Relaxed structures: NbTe4

Films of NbTe4 with (110) faces were cut to different thicknesses. Each has the bulk's composition, and bare surfaces. The in-plane lattice was held at the bulk's, and all atoms relaxed.

NbTe4 (P4/mcc), relaxed in PBE (Quantum ESPRESSO):
{"group": "P4/mcc", "cell": {"a": 6.624, "c": 6.956}, "sites": [["Nb", "2a", 0, 0, 0.25], ["Te", "8m", 0.1409, 0.3222, 0.5]]}

The (110) surface of NbTe4 (P4/mcc), 9.4 Å film, relaxed in PBE (Quantum ESPRESSO):
20
Lattice="6.9546 0 0 0 9.3697 0 0 0 22.0186" pbc="T T F"
Te 3.477 4.068 6.763
Te 0 5.301 6.763
Te 0 2.68 7.824
Te 3.477 6.689 7.824
Nb 1.739 4.685 8.978
Nb 5.216 4.685 8.978
Te 3.477 2.449 9.569
Te 0 6.921 9.569
Te 0 0.919 10.827
Te 3.477 8.451 10.827
Te 0 3.766 11.192
Te 3.477 5.604 11.192
Te 3.477 2.236 12.45
Te 0 7.134 12.45
Nb 1.739 0 13.04
Nb 5.216 0 13.04
Te 0 2.004 14.194
Te 3.477 7.365 14.194
Te 3.477 0.616 15.255
Te 0 8.753 15.255

The (110) surface of NbTe4 (P4/mcc), 14.0 Å film, relaxed in PBE (Quantum ESPRESSO):
30
Lattice="6.9546 0 0 0 9.3697 0 0 0 26.7017" pbc="T T F"
Te 3.477 4.125 6.615
Te 0 5.244 6.615
Te 0 2.666 7.613
Te 3.477 6.703 7.613
Nb 1.739 4.685 8.831
Nb 5.216 4.685 8.831
Te 3.477 2.464 9.519
Te 0 6.905 9.519
Te 0 3.864 11.018
Te 3.477 5.506 11.018
Te 0 0.929 11.194
Te 3.477 8.441 11.194
Te 3.477 2.145 12.495
Te 0 7.224 12.495
Nb 1.739 0 13.351
Nb 5.216 0 13.351
Te 0 2.145 14.206
Te 3.477 7.224 14.206
Te 3.477 0.929 15.508
Te 0 8.441 15.508
Te 3.477 3.864 15.683
Te 0 5.506 15.683
Te 0 2.464 17.183
Te 3.477 6.905 17.183
Nb 1.739 4.685 17.871
Nb 5.216 4.685 17.871
Te 3.477 2.666 19.089
Te 0 6.703 19.089
Te 0 4.125 20.087
Te 3.477 5.244 20.087

The (110) surface of NbTe4 (P4/mcc), 18.7 Å film, relaxed in PBE (Quantum ESPRESSO):
40
Lattice="6.9546 0 0 0 9.3697 0 0 0 31.3848" pbc="T T F"
Te 3.477 4.149 6.629
Te 0 5.22 6.629
Te 0 2.659 7.671
Te 3.477 6.71 7.671
Nb 1.739 4.685 8.855
Nb 5.216 4.685 8.855
Te 3.477 2.47 9.55
Te 0 6.9 9.55
Te 0 0.926 11.108
Te 0 3.842 11.053
Te 3.477 5.527 11.053
Te 3.477 8.444 11.108
Te 3.477 2.177 12.502
Te 0 7.193 12.502
Nb 1.739 0 13.28
Nb 5.216 0 13.28
Te 0 2.149 14.178
Te 3.477 7.22 14.178
Te 3.477 0.848 15.435
Te 0 8.522 15.435
Te 3.477 3.837 15.95
Te 0 5.532 15.95
Te 0 2.535 17.206
Te 3.477 6.834 17.206
Nb 1.739 4.685 18.105
Nb 5.216 4.685 18.105
Te 3.477 2.508 18.883
Te 0 6.861 18.883
Te 0 0.843 20.332
Te 0 3.759 20.277
Te 3.477 5.611 20.277
Te 3.477 8.527 20.332
Te 3.477 2.215 21.835
Te 0 7.155 21.835
Nb 1.739 0 22.53
Nb 5.216 0 22.53
Te 0 2.026 23.714
Te 3.477 7.344 23.714
Te 3.477 0.536 24.756
Te 0 8.834 24.756
